Trigonal Al3Ga5Te2Se3S3 from first principles

Al3Ga5Te2Se3S3 was modelled from Ga4TeSe3 (P3m1; itself made from GaSe by substitution) by replacing 50% of the Se by S in an ordered pattern, then replacing 37.5% of the Ga by Al in an ordered pattern.

Our DFT code relaxed the cell in PBE+D3(BJ), with our DFT code's soft PAW datasets, plane waves to 420 eV, Gaussian smearing of 0.02 eV. That geometry also served for the hybrid HSE06@PBE (GPAW).

Computing times, on virtual CPUs of a shared Intel Xeon (Granite Rapids) server
Method | k-points | One run
PBE+D3(BJ) (our DFT code) | 8×8×1 | 3.4 min on 1 CPU
HSE06@PBE (GPAW) | 5×5×1 | not given
One run is the wall time to compute the 16-atom cell from scratch, at fixed geometry with those k-points, plus any analysis of its bands, orbitals and charges, which differs between methods.

The HSE06@PBE k-mesh misses a band edge, which was reached by a step of 0.14 eV along the PBE+D3(BJ) bands. Spin-orbit coupling is left out of the properties listed below, though the crystal holds Te. The formation energy's elemental references include the S8 molecule.

Method | Band gap (eV) | Formation energy (eV/atom) | Volume per atom (Å³)
PBE+D3(BJ) | 0.64 | −0.566 | 24.60
HSE06@PBE | 1.26 | n/a | n/a

In PBE+D3(BJ) the gap is indirect; the valence edge is mainly Te p.

At 0 K, the machine-learned potential PET-OMat-S+D3(BJ) finds no imaginary vibration in a supercell of 64 atoms. Its PBE+D3(BJ) energy of mixing from Ga8Te2Se3S3 and Al8Te2Se3S3 in the P3m1 structure is −10 meV/atom.

The crystal is trigonal (P3m1). Its primitive cell in POSCAR format:
Al3Ga5Te2Se3S3
1.0
3.7741 0 0
-1.887 -3.2685 0
0 0 -31.9055
Ga Al S Se Te
5 3 3 3 2
Direct
0.6667 0.3333 0.9656
0.6667 0.3333 0.5462
0.6667 0.3333 0.0418
0 0 0.2834
0 0 0.7105
0.6667 0.3333 0.4681
0 0 0.7884
0 0 0.2054
0 0 0.578
0.3333 0.6667 0.1761
0.3333 0.6667 0.8183
0 0 0.0788
0.3333 0.6667 0.6736
0.3333 0.6667 0.3206
0 0 0.9213
0 0 0.4237